Monoclinic CdZn5TeS2Se3 from first principles

This crystal was built from CdZn5S3Se3 (Cm; itself made from ZnS by substitution) by replacing 33.3% of the S by Te in an ordered pattern.

Method
Structure relaxed by LDA in the program VASP. Also run on that structure: the hybrid HSEsol (VASP). Relaxed separately: the machine-learned potential PET-OMAD-S.

Computing times, on virtual CPUs of a shared server
Method | k-points | One run
LDA (VASP) | 7×4×7 | not given
GLLB-SC (GPAW) | 7×4×7 | 4.8 min on 8 CPUs
HSEsol (VASP) | 4×2×4 | not given
PET-OMAD-S | n/a | under 1 s on 1 CPU
One run is the wall time to compute the 12-atom cell from scratch, at fixed geometry with those k-points, plus any analysis of its bands, orbitals and charges, which differs between methods.

Spin-orbit coupling is left out of the properties listed below, though the crystal holds Te. The formation energy's elemental references include the S8 molecule.

Properties
Band gap (eV): LDA gives 0.63, HSEsol gives 1.72
Formation energy (eV/atom): LDA gives −0.627, PET-OMAD-S gives −0.620
Volume per atom (Å³): LDA gives 22.35, PET-OMAD-S gives 23.04
Bulk modulus (GPa): PET-OMAD-S gives 61

In LDA the gap is direct; the valence edge is mainly Te p and Se p.

Stability
At 0 K, PET-OMAD-S finds no imaginary vibration in a supercell of 24 atoms. Its LDA energy of mixing from CdZn5S3Se3 and CdZn5Te3Se3 in the Cm structure is +14 meV/atom.

Structure
data_CdZn5TeS2Se3
_symmetry_space_group_name_H-M 'Cm'
_symmetry_Int_Tables_number 8
_cell_length_a 19.674
_cell_length_b 3.966
_cell_length_c 6.922
_cell_angle_alpha 90
_cell_angle_beta 96.75
_cell_angle_gamma 90
loop_
_atom_site_label
_atom_site_fract_x
_atom_site_fract_y
_atom_site_fract_z
Te1 0.8742 0 0.9646
S1 0.3779 0 0.4516
S2 0.0393 0 0.3501
Zn1 0.4984 0 0.4891
Zn2 0.3363 0 0.7471
Zn3 0.0053 0 0.0138
Zn4 0.1576 0 0.3875
Zn5 0.8325 0 0.3049
Se1 0.2135 0 0.7119
Se2 0.5377 0 0.8415
Se3 0.7075 0 0.2609
Cd1 0.6698 0 0.8936